Computed properties of Sr3Li2Zn2Sb4 (P-3m1)

Sr3Li2Zn2Sb4 was derived from Sr3Cu2Zn2Sb4 (P-3m1) by replacing Cu by Li.

Structure relaxed by PBEsol in the program VASP. Relaxed separately: the machine-learned potential MACE-MPA-0 and r2SCAN (GPAW).

Computing times, on virtual CPUs of a shared Intel Xeon server
Method | k-points | One run
PBEsol (VASP) | 8×8×2 | not given
r2SCAN (GPAW) | 8×8×2 | 28 min on 8 CPUs
HSE06 (VASP) | 8×8×2 | not given
MACE-MPA-0 | n/a | under 1 s on 1 CPU
One run is the wall time to compute the 11-atom cell from scratch, at fixed geometry with those k-points, plus any analysis of its bands, orbitals and charges, which differs between methods. HSE06 (VASP) takes its exact exchange from every second k-point along each axis.

Property | PBEsol | MACE-MPA-0 | r2SCAN
Formation energy (eV/atom) | −0.725 | −0.730 | −0.876
Volume per atom (Å³) | 26.84 | 27.95 | 27.69
Bulk modulus (GPa) | 40 | 39 | n/a
Shear modulus (GPa) | 17 | 23 | n/a
Debye temperature from elasticity (K) | 204 | 240 | n/a
Highest TO phonon at Γ (cm⁻¹) | 408 | 355 | n/a

It has no band gap in PBEsol. It has none in HSE06 either.

At 0 K, PBEsol finds no imaginary vibration at the zone centre, though SOGGA in the program VASP finds almost no stiffness against one strain.

The crystal is trigonal (P-3m1). Its primitive cell in JSON:
{"lattice_angstrom": [[4.6314, 0.0, 0.0], [-2.3157, 4.0109, 0.0], [0.0, 0.0, 15.8946]], "species": ["Li", "Li", "Zn", "Zn", "Sr", "Sr", "Sr", "Sb", "Sb", "Sb", "Sb"], "fractional": [[0.3333, 0.6667, 0.1346], [0.6667, 0.3333, 0.8654], [0.3333, 0.6667, 0.5668], [0.6667, 0.3333, 0.4332], [0.0, 0.0, 0.0], [0.0, 0.0, 0.2679], [0.0, 0.0, 0.7321], [0.3333, 0.6667, 0.3928], [0.6667, 0.3333, 0.6072], [0.3333, 0.6667, 0.8666], [0.6667, 0.3333, 0.1334]]}